Cd2Zn2S3Se (P3m1)

The starting structure is that of CdS (P6_3mc), with 1/2 of the Cd replaced by Zn and 1/4 of the S replaced by Se in one ordered arrangement.

Method
We optimised the atoms and lattice with plane-wave PBEsol in VASP, keeping the symmetry. We then ran the hybrid HSE06@PBE (GPAW) and PBE+U (Quantum ESPRESSO; U = 7 eV on Zn 3d with ortho-atomic projectors) on the result.

Computing times, on virtual CPUs of a shared server
Method | k-points | One run
PBEsol (VASP) | 8×8×2 | not given
PBE+U (Quantum ESPRESSO) | 8×8×2 | not given
GLLB-SC (GPAW) | 8×8×2 | 39 s on 2 CPUs
HSE06@PBE (GPAW) | 4×4×1 | 56 s on 2 CPUs
One run is the wall time to compute the 8-atom cell from scratch, at fixed geometry with those k-points, plus any analysis of its bands, orbitals and charges, which differs between methods.

The formation energy's elemental references include the S8 molecule.

Structure
data_Cd2Zn2S3Se
_symmetry_space_group_name_H-M 'P3m1'
_symmetry_Int_Tables_number 156
_cell_length_a 3.975
_cell_length_b 3.975
_cell_length_c 13.267
_cell_angle_alpha 90
_cell_angle_beta 90
_cell_angle_gamma 120
loop_
_atom_site_label
_atom_site_fract_x
_atom_site_fract_y
_atom_site_fract_z
S1 0.3333 0.6667 0.4376
S2 0 0 0.2103
S3 0 0 0.6636
Zn1 0.3333 0.6667 0.2623
Zn2 0 0 0.489
Se1 0.3333 0.6667 0.9333
Cd1 0 0 0.0214
Cd2 0.3333 0.6667 0.7366

Zn has 4 S at 2.32 to 2.40 Å.

Properties
Property | Method and value
Band gap (eV) | PBEsol gives 0.73, HSE06@PBE gives 1.72, PBE+U gives 0.86
Formation energy (eV/atom) | PBEsol gives −0.650
Volume per atom (Å³) | PBEsol gives 22.69
Bulk modulus (GPa) | PBEsol gives 64
Harmonic-mean electron mass (m_e) | PBEsol gives 0.115
Harmonic-mean hole mass (m_e) | PBEsol gives 0.33

In PBEsol the gap is direct; the valence edge is mainly Se p; the conduction edge is mainly S s, Zn s and Cd s.

Stability
At 0 K, PBEsol finds no imaginary vibration at the zone centre.